Relaxed structures: ZnS

A uniaxial stress strained ZnS along [001]. Positive strain is tensile. The atoms and the rest of the lattice relaxed, so that the only stress is the imposed one.

ZnS (F-43m), -1.6% uniaxial strain along [001], relaxed in PBE (VASP):
{"group": "I-4m2", "cell": {"a": 3.873, "c": 5.358}, "sites": [["S", "2c", 0, 0.5, 0.25], ["Zn", "2a", 0, 0, 0]]}

ZnS (F-43m), -0.8% uniaxial strain along [001], relaxed in PBE (VASP):
{"group": "I-4m2", "cell": {"a": 3.861, "c": 5.402}, "sites": [["S", "2d", 0, 0.5, 0.75], ["Zn", "2a", 0, 0, 0]]}

ZnS (F-43m), +0.8% uniaxial strain along [001], relaxed in PBE (VASP):
{"group": "I-4m2", "cell": {"a": 3.839, "c": 5.489}, "sites": [["S", "2d", 0, 0.5, 0.75], ["Zn", "2a", 0, 0, 0]]}

ZnS (F-43m), +1.6% uniaxial strain along [001], relaxed in PBE (VASP):
{"group": "I-4m2", "cell": {"a": 3.828, "c": 5.532}, "sites": [["S", "2d", 0, 0.5, 0.75], ["Zn", "2a", 0, 0, 0]]}

ZnS (F-43m), +1.6% uniaxial strain along [001], other dimensions held, relaxed in PBE (VASP):
{"group": "I-4m2", "cell": {"a": 3.85, "c": 5.532}, "sites": [["S", "2d", 0, 0.5, 0.75], ["Zn", "2a", 0, 0, 0]]}
